Crystal record: Gd4Ni2PtC5 (C2/m)

The starting structure is that of Ca4Ni3C5 (C2/m), with Ca replaced by Gd, and the Ni on one of its sites replaced by Pt.

Method
VASP relaxed the atoms and the lattice in PBE+U, with PBE PAW potentials (C, Ni_pv, Gd, Pt), a 520 eV cutoff, Gaussian smearing of 0.1 eV, U = 6 eV on Gd f and 7×7×3 k-points along the computed cell's own vectors. The spins are collinear and spin–orbit coupling is left out, so no moment has an orbital part. An atom's moment is the part within a sphere round it, so the atoms' moments needn't add up to the cell's. In a test, a search of spin orders like the one below ended with antiparallel spins for three in four known antiferromagnets, and with parallel ones for seven in eight ferromagnets.

Computing times, on virtual CPUs of a shared server
Method | k-points | Work | Runs | Total CPU time
PBE+U (VASP) | 7×7×3 | 1 cell of 12 atoms, relaxed | 5 | 14 h
A total includes any relaxation, mostly from another method's geometry, and further runs for band edges, spin states, other properties or references, whose cells and meshes can differ.

The PBE+U formation energy is against the pure elements, each relaxed by the same method, and has no fitted corrections. In a test on known compounds, such values lay typically 0.05 eV per atom from measured enthalpies, and over 0.18 in one case of ten. It doesn't show whether the crystal is stable against other compounds.

Structure
The crystal is monoclinic, C2/m (No. 12), with a = 11.470 Å, b = 3.900 Å, c = 9.338 Å, β = 114.2°. These and the sites are of the conventional cell, and the computed one has 12 atoms.

Element | Site | Position | Spin moment in PBE+U (μB)
C | 4i | 0.3949, 0, 0.3251 | −0.02
C | 2b | 0, 1/2, 0 | −0.02
C | 4i | 0.3051, 0, 0.3834 | −0.03
Ni | 4i | 0.4516, 0, 0.1685 | −0.03
Gd | 4i | 0.1060, 0, 0.4065 | 6.92
Gd | 4i | 0.7445, 0, 0.1705 | 6.93
Pt | 2a | 0, 0, 0 | −0.03

Results
Net spin moment of the 12-atom cell: PBE+U gives 28.94 μB
Formation energy: PBE+U gives −0.307 eV/atom
Volume: PBE+U gives 15.88 Å³ per atom

In PBE+U the state given has parallel spins, and no gap or one of under 0.1 eV. Its spins started with sizes of 1.5 μB on Ni and 7 μB on Gd. The crystal was first relaxed from a start with the spin of Gd opposed to those of the 3d metals, and two other patterns of signs were then tried at that geometry. The first state is the one given. The nearest other had antiparallel spins that cancel, and lay 7 meV per atom of Gd above it. So small a difference leaves the true order open. The relaxation kept the symmetry of the atoms and their starting spins. Any distortions of under 0.02 Å were then averaged out.